Relaxed structures: Sc3InAlN5

In Sc3InAlN5, every Sc atom was replaced by Ga or Y. Each began in the structure of Sc3InAlN5, and the atoms and the lattice relaxed within its symmetry.

Sc3InAlN5 (R3m), relaxed in revTPSS (VASP):
{"group": "R3m", "cell": {"a": 3.171, "c": 38.427}, "sites": [["Al", "3a", 0, 0, 0.6003], ["In", "3a", 0, 0, 0.8009], ["N", "3a", 0, 0, 0.0979], ["N", "3a", 0, 0, 0.2961], ["N", "3a", 0, 0, 0.5041], ["N", "3a", 0, 0, 0.6975], ["N", "3a", 0, 0, 0.9044], ["Sc", "3a", 0, 0, 0.2037], ["Sc", "3a", 0, 0, 0.3983], ["Sc", "3a", 0, 0, 0.9967]]}

Ga3InAlN5 (R3m), relaxed in r2SCAN (VASP):
{"group": "R3m", "cell": {"a": 3.022, "c": 37.242}, "sites": [["Al", "3a", 0, 0, 0.601], ["Ga", "3a", 0, 0, 0.2041], ["Ga", "3a", 0, 0, 0.3966], ["Ga", "3a", 0, 0, 0.9979], ["In", "3a", 0, 0, 0.8004], ["N", "3a", 0, 0, 0.0949], ["N", "3a", 0, 0, 0.2981], ["N", "3a", 0, 0, 0.5058], ["N", "3a", 0, 0, 0.6972], ["N", "3a", 0, 0, 0.904]]}

Ga3InAlN5 (R3m), relaxed in PBEsol (VASP):
{"group": "R3m", "cell": {"a": 3.022, "c": 37.225}, "sites": [["Al", "3a", 0, 0, 0.399], ["Ga", "3a", 0, 0, 0.002], ["Ga", "3a", 0, 0, 0.6034], ["Ga", "3a", 0, 0, 0.7959], ["In", "3a", 0, 0, 0.1997], ["N", "3a", 0, 0, 0.0961], ["N", "3a", 0, 0, 0.3028], ["N", "3a", 0, 0, 0.4942], ["N", "3a", 0, 0, 0.7018], ["N", "3a", 0, 0, 0.9051]]}

Ga3InAlN5 (R3m), relaxed in revTPSS (VASP):
{"group": "R3m", "cell": {"a": 3.03, "c": 37.385}, "sites": [["Al", "3a", 0, 0, 0.3989], ["Ga", "3a", 0, 0, 0.0021], ["Ga", "3a", 0, 0, 0.6036], ["Ga", "3a", 0, 0, 0.7957], ["In", "3a", 0, 0, 0.1997], ["N", "3a", 0, 0, 0.0959], ["N", "3a", 0, 0, 0.3029], ["N", "3a", 0, 0, 0.4939], ["N", "3a", 0, 0, 0.7019], ["N", "3a", 0, 0, 0.9055]]}

Ga3InAlN5 (R3m), relaxed in LDA (CP2K):
{"group": "R3m", "cell": {"a": 3.005, "c": 37.054}, "sites": [["Al", "3a", 0, 0, 0.6011], ["Ga", "3a", 0, 0, 0.2042], ["Ga", "3a", 0, 0, 0.3965], ["Ga", "3a", 0, 0, 0.9979], ["In", "3a", 0, 0, 0.8003], ["N", "3a", 0, 0, 0.0948], ["N", "3a", 0, 0, 0.2981], ["N", "3a", 0, 0, 0.506], ["N", "3a", 0, 0, 0.6971], ["N", "3a", 0, 0, 0.9041]]}

Y3InAlN5 (R3m), relaxed in r2SCAN (VASP):
{"group": "R3m", "cell": {"a": 3.348, "c": 40.042}, "sites": [["Al", "3a", 0, 0, 0.4007], ["In", "3a", 0, 0, 0.1983], ["N", "3a", 0, 0, 0.0951], ["N", "3a", 0, 0, 0.302], ["N", "3a", 0, 0, 0.4981], ["N", "3a", 0, 0, 0.7064], ["N", "3a", 0, 0, 0.8984], ["Y", "3a", 0, 0, 0.0046], ["Y", "3a", 0, 0, 0.5994], ["Y", "3a", 0, 0, 0.797]]}

Y3InAlN5 (R3m), relaxed in PBEsol (VASP):
{"group": "R3m", "cell": {"a": 3.334, "c": 39.7}, "sites": [["Al", "3a", 0, 0, 0.4007], ["In", "3a", 0, 0, 0.1983], ["N", "3a", 0, 0, 0.0952], ["N", "3a", 0, 0, 0.302], ["N", "3a", 0, 0, 0.4979], ["N", "3a", 0, 0, 0.7062], ["N", "3a", 0, 0, 0.8986], ["Y", "3a", 0, 0, 0.0046], ["Y", "3a", 0, 0, 0.5994], ["Y", "3a", 0, 0, 0.7971]]}

Y3InAlN5 (R3m), relaxed in revTPSS (VASP):
{"group": "R3m", "cell": {"a": 3.357, "c": 39.97}, "sites": [["Al", "3a", 0, 0, 0.4007], ["In", "3a", 0, 0, 0.1983], ["N", "3a", 0, 0, 0.095], ["N", "3a", 0, 0, 0.3021], ["N", "3a", 0, 0, 0.4978], ["N", "3a", 0, 0, 0.7064], ["N", "3a", 0, 0, 0.8986], ["Y", "3a", 0, 0, 0.0047], ["Y", "3a", 0, 0, 0.5994], ["Y", "3a", 0, 0, 0.797]]}

Y3InAlN5 (R3m), relaxed in LDA (CP2K):
{"group": "R3m", "cell": {"a": 3.311, "c": 39.358}, "sites": [["Al", "3a", 0, 0, 0.5993], ["In", "3a", 0, 0, 0.8017], ["N", "3a", 0, 0, 0.1013], ["N", "3a", 0, 0, 0.2939], ["N", "3a", 0, 0, 0.5022], ["N", "3a", 0, 0, 0.698], ["N", "3a", 0, 0, 0.9047], ["Y", "3a", 0, 0, 0.2029], ["Y", "3a", 0, 0, 0.4007], ["Y", "3a", 0, 0, 0.9954]]}

Y3InAlN5 (R3m), held on the lattice of Sc3InAlN5, relaxed in r2SCAN (VASP):
{"group": "R3m", "cell": {"a": 3.162, "c": 38.364}, "sites": [["Al", "3a", 0, 0, 0.4008], ["In", "3a", 0, 0, 0.1981], ["N", "3a", 0, 0, 0.0942], ["N", "3a", 0, 0, 0.3023], ["N", "3a", 0, 0, 0.4981], ["N", "3a", 0, 0, 0.7074], ["N", "3a", 0, 0, 0.898], ["Y", "3a", 0, 0, 0.0052], ["Y", "3a", 0, 0, 0.5994], ["Y", "3a", 0, 0, 0.7966]]}

Y3InAlN5 (R3m), held on the lattice of Sc3InAlN5, relaxed in PBEsol (VASP):
{"group": "R3m", "cell": {"a": 3.149, "c": 38.108}, "sites": [["Al", "3a", 0, 0, 0.4008], ["In", "3a", 0, 0, 0.1981], ["N", "3a", 0, 0, 0.0944], ["N", "3a", 0, 0, 0.3022], ["N", "3a", 0, 0, 0.4979], ["N", "3a", 0, 0, 0.7072], ["N", "3a", 0, 0, 0.8982], ["Y", "3a", 0, 0, 0.0052], ["Y", "3a", 0, 0, 0.5994], ["Y", "3a", 0, 0, 0.7967]]}

Y3InAlN5 (R3m), held on the lattice of Sc3InAlN5, relaxed in revTPSS (VASP):
{"group": "R3m", "cell": {"a": 3.171, "c": 38.427}, "sites": [["Al", "3a", 0, 0, 0.4008], ["In", "3a", 0, 0, 0.1981], ["N", "3a", 0, 0, 0.0942], ["N", "3a", 0, 0, 0.3023], ["N", "3a", 0, 0, 0.4978], ["N", "3a", 0, 0, 0.7074], ["N", "3a", 0, 0, 0.8982], ["Y", "3a", 0, 0, 0.0052], ["Y", "3a", 0, 0, 0.5994], ["Y", "3a", 0, 0, 0.7965]]}

Y3InAlN5 (R3m), held on the lattice of Sc3InAlN5, relaxed in LDA (CP2K):
{"group": "R3m", "cell": {"a": 3.124, "c": 37.762}, "sites": [["Al", "3a", 0, 0, 0.4007], ["In", "3a", 0, 0, 0.1981], ["N", "3a", 0, 0, 0.0942], ["N", "3a", 0, 0, 0.3024], ["N", "3a", 0, 0, 0.4977], ["N", "3a", 0, 0, 0.7073], ["N", "3a", 0, 0, 0.8983], ["Y", "3a", 0, 0, 0.0053], ["Y", "3a", 0, 0, 0.5994], ["Y", "3a", 0, 0, 0.7965]]}
